Crystal record: Ba2ZnTeO6 (R-3m)

The starting structure is a calculated one from the Materials Cloud three-dimensional crystals database, as copied in the data set Massive Atomic Diversity.

Method
Structure relaxed by HSE06 in the program VASP. Relaxed separately: r2SCAN (VASP).

Computing times, on virtual CPUs of a shared Intel Xeon server
Method | k-points | One run
HSE06 (VASP) | 2×2×2 | 5.2 min on 12 CPUs
r2SCAN (VASP) | 5×5×5 | 4.3 min on 16 CPUs
TASK (VASP) | 5×5×5 | 6.6 min on 6 CPUs
mBJ (VASP) | 5×5×5 | 6.4 min on 4 CPUs
DD-r2SCANH (VASP) | 3×3×3 | 13 min on 16 CPUs
One run is the wall time to compute the 20-atom cell from scratch, at fixed geometry with those k-points, plus any analysis of its bands, orbitals and charges, which differs between methods. One run of DD-r2SCANH (VASP) leaves out the run for its permittivity. Semilocal runs correct the energies, forces and stresses of HSE06 (VASP) for a coarse k-mesh, and a single run's time leaves them out.

Spin-orbit coupling is left out of the properties listed below, though the crystal holds Te. The HSE06 k-mesh is coarse, which can put its gap about 0.1 eV off.

Properties
Band gap (eV): HSE06 gives 3.99, r2SCAN gives 2.77
Formation energy (eV/atom): HSE06 gives −2.091, r2SCAN gives −2.265
Volume per atom (Å³): HSE06 gives 14.08, r2SCAN gives 14.11
Harmonic-mean electron mass (m_e): r2SCAN gives 0.379

In HSE06 the gap is indirect; the valence edge is mainly O p; the conduction edge is mainly Te s, Zn s and O p. mBJ in the program VASP disagrees on the harmonic-mean electron mass, giving 0.477 m_e. The hybrid DD-r2SCANH in the program VASP disagrees on the band gap, giving 5.00 eV.

Stability
At 0 K, the machine-learned potential PET-MAD-S 1.6 finds it unstable, with imaginary vibration at the zone centre (down to 49i cm⁻¹).

Structure
The crystal is trigonal (R-3m). Its primitive cell in extended XYZ format, in Å:
20
Lattice="-5.8287 0 0 2.9144 -5.0478 0 2.9144 1.6826 9.5731" pbc="T T T"
O -1.581 -2.452 3.64
O 1.581 -0.913 5.934
O -2.914 -0.143 3.64
O 2.914 -3.222 5.934
O 1.581 -2.452 3.64
O -1.581 -0.913 5.934
O -4.481 -0.778 1.117
O 4.481 -2.587 8.456
O -2.914 -3.492 1.117
O 2.914 0.127 8.456
O -1.347 -0.778 1.117
O 1.347 -2.587 8.456
Zn -2.914 -1.683 2.005
Zn 2.914 -1.683 7.568
Te 0 0 0
Te 2.914 -1.683 4.787
Ba 0 0 3.666
Ba 0 -3.365 5.907
Ba 0 0 8.063
Ba 0 -3.365 1.51